Relaxed structures: HfTaSe3Te

In HfTaSe3Te, every Ta atom was replaced by V, Nb, Mo or Re. Each began in the structure of HfTaSe3Te, and the atoms and the lattice relaxed within its symmetry.

HfTaSe3Te (Pm), relaxed in r2SCAN+rVV10:
{"group": "Pm", "cell": {"a": 6.341, "b": 3.653, "c": 12.798, "beta": 90.11}, "sites": [["Hf", "1b", 0.4998, 0.5, 0.9941], ["Hf", "1b", 0.5006, 0.5, 0.5169], ["Se", "1a", 0.3256, 0, 0.8698], ["Se", "1a", 0.6739, 0, 0.1186], ["Se", "1a", 0.6752, 0, 0.6367], ["Se", "1b", 0.1588, 0.5, 0.6339], ["Se", "1b", 0.1606, 0.5, 0.1174], ["Se", "1b", 0.8396, 0.5, 0.8713], ["Ta", "1a", 0.0009, 0, 0.5122], ["Ta", "1a", 0.9999, 0, 0.9943], ["Te", "1a", 0.3297, 0, 0.3669], ["Te", "1b", 0.8355, 0.5, 0.3682]]}

HfTaSe3Te (Pm), relaxed in rVV10:
{"group": "Pm", "cell": {"a": 6.421, "b": 3.701, "c": 12.819, "beta": 90.13}, "sites": [["Hf", "1b", 0.4997, 0.5, 0.9941], ["Hf", "1b", 0.5005, 0.5, 0.517], ["Se", "1a", 0.3259, 0, 0.8678], ["Se", "1a", 0.6735, 0, 0.1206], ["Se", "1a", 0.675, 0, 0.6387], ["Se", "1b", 0.1591, 0.5, 0.636], ["Se", "1b", 0.1608, 0.5, 0.1195], ["Se", "1b", 0.8394, 0.5, 0.8693], ["Ta", "1a", 0.0011, 0, 0.5122], ["Ta", "1a", 0.9999, 0, 0.9944], ["Te", "1a", 0.3299, 0, 0.3646], ["Te", "1b", 0.8352, 0.5, 0.3659]]}

HfVSe3Te (Pm), spin-polarized, relaxed in r2SCAN+rVV10:
{"group": "Pm", "cell": {"a": 6.317, "b": 3.636, "c": 12.645, "beta": 90.35}, "sites": [["Hf", "1b", 0.4996, 0.5, 0.5207], ["Hf", "1b", 0.5001, 0.5, 0.9927], ["Se", "1a", 0.3228, 0, 0.8694], ["Se", "1a", 0.6752, 0, 0.1175], ["Se", "1a", 0.6779, 0, 0.6373], ["Se", "1b", 0.1521, 0.5, 0.6295], ["Se", "1b", 0.1545, 0.5, 0.1117], ["Se", "1b", 0.8462, 0.5, 0.8753], ["Te", "1a", 0.3284, 0, 0.3656], ["Te", "1b", 0.8421, 0.5, 0.3709], ["V", "1a", 0.0018, 0, 0.5149], ["V", "1a", 0.9993, 0, 0.9945]]}

HfVSe3Te (Pm), spin-polarized, relaxed in rVV10:
{"group": "Pm", "cell": {"a": 6.397, "b": 3.683, "c": 12.588, "beta": 90.24}, "sites": [["Hf", "1b", 0.4995, 0.5, 0.5206], ["Hf", "1b", 0.4999, 0.5, 0.9929], ["Se", "1a", 0.3215, 0, 0.8674], ["Se", "1a", 0.6762, 0, 0.1202], ["Se", "1a", 0.6805, 0, 0.639], ["Se", "1b", 0.1504, 0.5, 0.631], ["Se", "1b", 0.1538, 0.5, 0.1144], ["Se", "1b", 0.8472, 0.5, 0.8735], ["Te", "1a", 0.3267, 0, 0.3634], ["Te", "1b", 0.8421, 0.5, 0.369], ["V", "1a", 0.0034, 0, 0.5136], ["V", "1a", 0.9988, 0, 0.9952]]}

HfNbSe3Te (Pm), relaxed in rVV10:
{"group": "Pm", "cell": {"a": 6.425, "b": 3.701, "c": 12.795, "beta": 90.19}, "sites": [["Hf", "1b", 0.4996, 0.5, 0.994], ["Hf", "1b", 0.5005, 0.5, 0.5178], ["Nb", "1a", 0.0021, 0, 0.5118], ["Nb", "1a", 0.9995, 0, 0.9946], ["Se", "1a", 0.3272, 0, 0.8673], ["Se", "1a", 0.6716, 0, 0.1212], ["Se", "1a", 0.6736, 0, 0.6392], ["Se", "1b", 0.1611, 0.5, 0.6368], ["Se", "1b", 0.1626, 0.5, 0.1205], ["Se", "1b", 0.8376, 0.5, 0.8685], ["Te", "1a", 0.3307, 0, 0.3637], ["Te", "1b", 0.834, 0.5, 0.3647]]}

HfMoSe3Te (Pm), spin-polarized, unstable to distortion according to a learned potential, relaxed in rVV10:
{"group": "Pm", "cell": {"a": 6.328, "b": 3.641, "c": 12.781, "beta": 90.06}, "sites": [["Hf", "1b", 0.4986, 0.5, 0.5202], ["Hf", "1b", 0.4991, 0.5, 0.9935], ["Mo", "1a", 0.0074, 0, 0.5108], ["Mo", "1a", 0.9991, 0, 0.9938], ["Se", "1a", 0.3255, 0, 0.8655], ["Se", "1a", 0.6725, 0, 0.1217], ["Se", "1a", 0.6766, 0, 0.6409], ["Se", "1b", 0.1541, 0.5, 0.6371], ["Se", "1b", 0.158, 0.5, 0.1194], ["Se", "1b", 0.8412, 0.5, 0.8682], ["Te", "1a", 0.331, 0, 0.3622], ["Te", "1b", 0.8368, 0.5, 0.367]]}

HfReSe3Te (Pm), unstable to distortion according to a learned potential, relaxed in rVV10:
{"group": "Pm", "cell": {"a": 6.26, "b": 3.586, "c": 12.861, "beta": 90.69}, "sites": [["Hf", "1b", 0.4701, 0.5, 0.5188], ["Hf", "1b", 0.4999, 0.5, 0.9941], ["Re", "1a", 0.0497, 0, 0.5128], ["Re", "1a", 0.9888, 0, 0.9918], ["Se", "1a", 0.3204, 0, 0.8663], ["Se", "1a", 0.6767, 0, 0.1236], ["Se", "1a", 0.6867, 0, 0.6299], ["Se", "1b", 0.1487, 0.5, 0.6481], ["Se", "1b", 0.1526, 0.5, 0.1153], ["Se", "1b", 0.8396, 0.5, 0.8673], ["Te", "1a", 0.3282, 0, 0.3526], ["Te", "1b", 0.8385, 0.5, 0.3794]]}

HfVSe3Te (Pm), held on the lattice of HfTaSe3Te, spin-polarized, relaxed in r2SCAN+rVV10:
{"group": "Pm", "cell": {"a": 6.34, "b": 3.653, "c": 12.797, "beta": 90.11}, "sites": [["Hf", "1b", 0.4993, 0.5, 0.5209], ["Hf", "1b", 0.5002, 0.5, 0.9926], ["Se", "1a", 0.324, 0, 0.871], ["Se", "1a", 0.6742, 0, 0.1155], ["Se", "1a", 0.6767, 0, 0.6356], ["Se", "1b", 0.1511, 0.5, 0.628], ["Se", "1b", 0.1535, 0.5, 0.1098], ["Se", "1b", 0.847, 0.5, 0.8767], ["Te", "1a", 0.3296, 0, 0.3677], ["Te", "1b", 0.843, 0.5, 0.3729], ["V", "1a", 0.0018, 0, 0.5151], ["V", "1a", 0.9994, 0, 0.9941]]}

HfVSe3Te (Pm), held on the lattice of HfTaSe3Te, spin-polarized, relaxed in rVV10:
{"group": "Pm", "cell": {"a": 6.421, "b": 3.701, "c": 12.819, "beta": 90.13}, "sites": [["Hf", "1b", 0.4989, 0.5, 0.521], ["Hf", "1b", 0.5004, 0.5, 0.9927], ["Se", "1a", 0.3228, 0, 0.8695], ["Se", "1a", 0.6761, 0, 0.1174], ["Se", "1a", 0.6791, 0, 0.6368], ["Se", "1b", 0.1494, 0.5, 0.6289], ["Se", "1b", 0.1537, 0.5, 0.1118], ["Se", "1b", 0.8481, 0.5, 0.8753], ["Te", "1a", 0.327, 0, 0.3663], ["Te", "1b", 0.842, 0.5, 0.3717], ["V", "1a", 0.0029, 0, 0.514], ["V", "1a", 0.9995, 0, 0.9946]]}
